Relaxed structures: CrNiTe2

Films of CrNiTe2 with (11-20) faces were cut to different thicknesses. Each has the bulk's composition, and bare surfaces. The in-plane lattice was held at the bulk's, and all atoms relaxed.

CrNiTe2 (P-3m1), spin-polarized, relaxed in PBE:
{"group": "P-3m1", "cell": {"a": 4.016, "c": 5.743}, "sites": [["Cr", "1a", 0, 0, 0], ["Ni", "1b", 0, 0, 0.5], ["Te", "2d", "1/3", "2/3", 0.742]]}

The (11-20) surface of CrNiTe2 (P-3m1), 4.0 Å film, spin-polarized, relaxed in PBE (doubtful):
8
Lattice="5.743 0 0 0 6.9564 0 0 0 15.0082" pbc="T T F"
Te 1.511 1.739 6.175
Te 4.232 5.217 6.175
Cr 0 0 7.504
Ni 2.872 0 7.504
Cr 0 3.478 7.504
Ni 2.872 3.478 7.504
Te 4.232 1.739 8.833
Te 1.511 5.217 8.833

The (11-20) surface of CrNiTe2 (P-3m1), 6.0 Å film, spin-polarized, relaxed in PBE (doubtful):
12
Lattice="5.743 0 0 0 6.9564 0 0 0 17.0164" pbc="T T F"
Te 1.504 1.304 6.403
Te 4.239 5.653 6.403
Cr 0 3.478 6.728
Ni 2.872 3.478 6.864
Cr 0 0 8.508
Ni 2.872 0 8.508
Te 4.253 2.187 8.508
Te 1.49 4.769 8.508
Ni 2.872 3.478 10.153
Cr 0 3.478 10.288
Te 1.504 1.304 10.613
Te 4.239 5.653 10.613

The (11-20) surface of CrNiTe2 (P-3m1), 8.0 Å film, spin-polarized, relaxed in PBE:
16
Lattice="5.743 0 0 0 6.9564 0 0 0 19.0246" pbc="T T F"
Te 1.556 1.358 6.364
Te 4.187 5.599 6.364
Cr 0 3.478 6.849
Ni 2.872 3.478 6.969
Cr 0 0 8.244
Ni 2.872 0 8.37
Te 4.283 2.251 8.656
Te 1.46 4.706 8.656
Te 1.46 1.228 10.369
Te 4.283 5.729 10.369
Ni 2.872 3.478 10.655
Cr 0 3.478 10.781
Ni 2.872 0 12.055
Cr 0 0 12.175
Te 4.187 2.12 12.661
Te 1.556 4.836 12.661
